Relaxed structures: MoMnF5

One point defect at a time was put into MoMnF5: F vacancy (site 2 of 3); Mn vacancy. The perfect cell has 28 atoms. Its lattice was held, and the atoms relaxed.

MoMnF5 (C2/c), spin-polarized, relaxed in PBEsol (VASP):
{"group": "C2/c", "cell": {"a": 8.763, "b": 6.555, "c": 7.615, "beta": 115.03}, "sites": [["F", "4e", 0, 0.1219, 0.25], ["F", "8f", 0.02, 0.3043, 0.9604], ["F", "8f", 0.249, 0.4575, 0.3629], ["Mn", "4e", 0, 0.478, 0.25], ["Mo", "4a", 0, 0, 0]]}

A neutral F vacancy (site 2 of 3) in MoMnF5 (C2/c), 28-atom cell, spin-polarized, relaxed in PBEsol (VASP):
27
Lattice="0 -6.5546 0 -1.1429 3.2773 -6.9024 8.7629 0 0.0207" pbc="T T T"
F 3.169 -2.067 -6.691
F 7.325 1.69 -6.434
F 5.059 -0.078 -6.204
F 0.694 -3.18 -6.123
Mn 6.878 0.026 -5.383
Mn 2.507 -3.412 -5.245
F 2.516 0.783 -5.181
F 6.963 -2.353 -5.075
F 4.402 -3.46 -4.515
F -0.118 -0.175 -4.54
F 2.063 -1.908 -3.947
F 6.253 1.178 -3.751
Mo 1.614 0.001 -3.496
Mo 6.091 -3.357 -3.424
F 1.276 -4.587 -3.091
F 5.809 -1.431 -2.917
F 3.37 0.222 -2.531
F 7.726 -3.468 -2.145
F 5.016 -4.104 -1.842
F 0.654 -0.514 -1.778
Mn 5.187 0.107 -1.704
Mn 0.584 -4.01 -1.252
F 6.949 -6.088 -0.806
F 2.34 -3.492 -0.627
F 4.425 -1.33 -0.341
Mo 0.061 -6.086 -0.093
Mo 4.323 -3.338 -0.044

A neutral Mn vacancy in MoMnF5 (C2/c), 28-atom cell, spin-polarized, relaxed in PBEsol (VASP):
27
Lattice="0 -6.5546 0 -1.1429 3.2773 -6.9024 8.7629 0 0.0207" pbc="T T T"
Mo 7.592 -3.131 -6.874
F 3.013 -2.118 -6.866
F 7.214 1.5 -6.511
F 0.483 -3.283 -6.03
F 5.023 -0.37 -5.969
F 6.81 -2.343 -5.159
Mn 6.81 0.006 -5.159
F 2.429 0.41 -5.169
F -0.165 -0.37 -4.369
F 4.375 -3.283 -4.308
F 6.407 1.5 -3.807
F 1.845 -2.118 -3.472
Mo 6.029 -3.131 -3.443
Mo 1.587 -0.162 -3.442
F 1.144 -4.806 -3.151
F 5.783 -1.163 -3.104
F 7.785 -2.933 -2.495
F 3.33 0.115 -2.533
Mn 0.945 -3.218 -1.956
F 5.27 -3.977 -1.768
F 0.731 -0.699 -1.668
Mn 5.056 0.059 -1.48
F 2.671 -3.163 -0.903
F 6.979 0.344 -0.92
F 0.218 -4.44 -0.332
F 4.857 -1.529 -0.285
Mo 4.414 -3.439 0.006
